Relaxed structures: Nb3Si

In Nb3Si, one Si atom in 8 was replaced by Cr, Mo or Pd. All runs used one cell of 32 atoms, in which the atoms and the lattice relaxed.

Nb3Si (Pm-3n), relaxed in HSEsol:
{"group": "Pm-3n", "cell": {"a": 5.048}, "sites": [["Nb", "6d", 0, 0.25, 0.5], ["Si", "2a", 0, 0, 0]]}

Cr substituting for Si in Nb3Si (Pm-3n), 1 in 8, relaxed in r2SCAN:
{"group": "Im-3", "cell": {"a": 10.195}, "sites": [["Cr", "2a", 0, 0, 0], ["Nb", "24g", 0, 0.124, 0.2506], ["Nb", "24g", 0, 0.3748, 0.2484], ["Si", "6b", 0, 0, 0.5], ["Si", "8c", 0.25, 0.25, 0.25]]}

Cr substituting for Si in Nb3Si (Pm-3n), 1 in 8, relaxed in PBEsol:
{"group": "Im-3", "cell": {"a": 10.121}, "sites": [["Cr", "2a", 0, 0, 0], ["Nb", "24g", 0, 0.1241, 0.2502], ["Nb", "24g", 0, 0.3748, 0.2486], ["Si", "6b", 0, 0, 0.5], ["Si", "8c", 0.25, 0.25, 0.25]]}

Cr substituting for Si in Nb3Si (Pm-3n), 1 in 8, relaxed in HSEsol:
{"group": "Im-3", "cell": {"a": 10.092}, "sites": [["Cr", "2a", 0, 0, 0], ["Nb", "24g", 0, 0.1236, 0.2506], ["Nb", "24g", 0, 0.3748, 0.2484], ["Si", "6b", 0, 0, 0.5], ["Si", "8c", 0.25, 0.25, 0.25]]}

Cr substituting for Si in Nb3Si (Pm-3n), 1 in 8, relaxed in HSE06:
{"group": "Im-3", "cell": {"a": 10.157}, "sites": [["Cr", "2a", 0, 0, 0], ["Nb", "24g", 0, 0.1236, 0.2508], ["Nb", "24g", 0, 0.3749, 0.2481], ["Si", "6b", 0, 0, 0.5], ["Si", "8c", 0.25, 0.25, 0.25]]}

Mo substituting for Si in Nb3Si (Pm-3n), 1 in 8, relaxed in r2SCAN:
{"group": "Im-3", "cell": {"a": 10.221}, "sites": [["Mo", "2a", 0, 0, 0], ["Nb", "24g", 0, 0.1247, 0.2532], ["Nb", "24g", 0, 0.3752, 0.2481], ["Si", "6b", 0, 0, 0.5], ["Si", "8c", 0.25, 0.25, 0.25]]}

Mo substituting for Si in Nb3Si (Pm-3n), 1 in 8, relaxed in PBEsol:
{"group": "Im-3", "cell": {"a": 10.146}, "sites": [["Mo", "2a", 0, 0, 0], ["Nb", "24g", 0, 0.1248, 0.2529], ["Nb", "24g", 0, 0.375, 0.2484], ["Si", "6b", 0, 0, 0.5], ["Si", "8c", 0.25, 0.25, 0.25]]}

Mo substituting for Si in Nb3Si (Pm-3n), 1 in 8, relaxed in HSEsol:
{"group": "Im-3", "cell": {"a": 10.12}, "sites": [["Mo", "2a", 0, 0, 0], ["Nb", "24g", 0, 0.1242, 0.2534], ["Nb", "24g", 0, 0.3753, 0.248], ["Si", "6b", 0, 0, 0.5], ["Si", "8c", 0.25, 0.25, 0.25]]}

Mo substituting for Si in Nb3Si (Pm-3n), 1 in 8, relaxed in HSE06:
{"group": "Im-3", "cell": {"a": 10.184}, "sites": [["Mo", "2a", 0, 0, 0], ["Nb", "24g", 0, 0.1241, 0.2535], ["Nb", "24g", 0, 0.3754, 0.2477], ["Si", "6b", 0, 0, 0.5], ["Si", "8c", 0.25, 0.25, 0.25]]}

Pd substituting for Si in Nb3Si (Pm-3n), 1 in 8, relaxed in r2SCAN:
{"group": "Im-3", "cell": {"a": 10.221}, "sites": [["Nb", "24g", 0, 0.1247, 0.2557], ["Nb", "24g", 0, 0.3733, 0.2474], ["Pd", "2a", 0, 0, 0], ["Si", "6b", 0, 0, 0.5], ["Si", "8c", 0.25, 0.25, 0.25]]}

Pd substituting for Si in Nb3Si (Pm-3n), 1 in 8, relaxed in PBEsol:
{"group": "Im-3", "cell": {"a": 10.143}, "sites": [["Nb", "24g", 0, 0.125, 0.2546], ["Nb", "24g", 0, 0.3735, 0.2477], ["Pd", "2a", 0, 0, 0], ["Si", "6b", 0, 0, 0.5], ["Si", "8c", 0.25, 0.25, 0.25]]}

Pd substituting for Si in Nb3Si (Pm-3n), 1 in 8, relaxed in HSEsol:
{"group": "Im-3", "cell": {"a": 10.123}, "sites": [["Nb", "24g", 0, 0.1242, 0.2566], ["Nb", "24g", 0, 0.3729, 0.2467], ["Pd", "2a", 0, 0, 0], ["Si", "6b", 0, 0, 0.5], ["Si", "8c", 0.25, 0.25, 0.25]]}

Pd substituting for Si in Nb3Si (Pm-3n), 1 in 8, relaxed in HSE06:
{"group": "Im-3", "cell": {"a": 10.189}, "sites": [["Nb", "24g", 0, 0.1241, 0.2573], ["Nb", "24g", 0, 0.3728, 0.2464], ["Pd", "2a", 0, 0, 0], ["Si", "6b", 0, 0, 0.5], ["Si", "8c", 0.25, 0.25, 0.25]]}
